Computed properties of NbRh6Ga (P4/mmm)

NbRh6Ga was built from HfRh6Ga (P4/mmm) by replacing Hf by Nb.

Method
r2SCAN: meta-GGA DFT (VASP), gave the structure
PBEsol: plane-wave DFT (Quantum ESPRESSO), relaxed for itself
PET-OMat-S: machine-learned potential, relaxed for itself
WC: all-electron DFT with the Wu-Cohen GGA (FLEUR), at the r2SCAN geometry

Computing times, on virtual CPUs of a shared Intel Xeon server
Method | k-points | One run
r2SCAN (VASP) | 7×7×10 | not given
r2SCAN (GPAW) | 7×7×10 | 2 min on 8 CPUs
PBEsol (Quantum ESPRESSO) | 7×7×10 | not given
WC (FLEUR) | 7×7×10 | not given
r2SCAN-L (VASP) | 7×7×10 | not given
PET-OMat-S | n/a | under 1 s on 1 CPU
One run is the wall time to compute the 8-atom cell from scratch, at fixed geometry with those k-points, plus any analysis of its bands, orbitals and charges, which differs between methods.

The density of states is a broadened average over interpolated bands, and can be 20% or more from the value at the Fermi level itself.

Structure
The crystal is tetragonal (P4/mmm). Its primitive cell in POSCAR format:
NbRh6Ga
1.0
5.4481 0 0
0 5.4481 0
0 0 3.8172
Ga Rh Nb
1 6 1
Direct
0.5 0.5 0
0 0.5 0
0.5 0 0
0.2516 0.2516 0.5
0.7484 0.7484 0.5
0.7484 0.2516 0.5
0.2516 0.7484 0.5
0 0 0

Stability
At 0 K, PET-OMat-S finds no imaginary vibration in a supercell of 64 atoms.

Properties
Property | Method and value
Formation energy (eV/atom) | r2SCAN gives −0.468, PBEsol gives −0.446, PET-OMat-S gives −0.406
Volume per atom (Å³) | r2SCAN gives 14.16, PBEsol gives 13.93, PET-OMat-S gives 14.52
Bulk modulus (GPa) | PET-OMat-S gives 224
Density of states at E_F (states/eV per atom) | r2SCAN gives 0.64, PBEsol gives 0.71, WC gives 0.73

It has no band gap in r2SCAN, and the states at the Fermi level are mainly Rh d.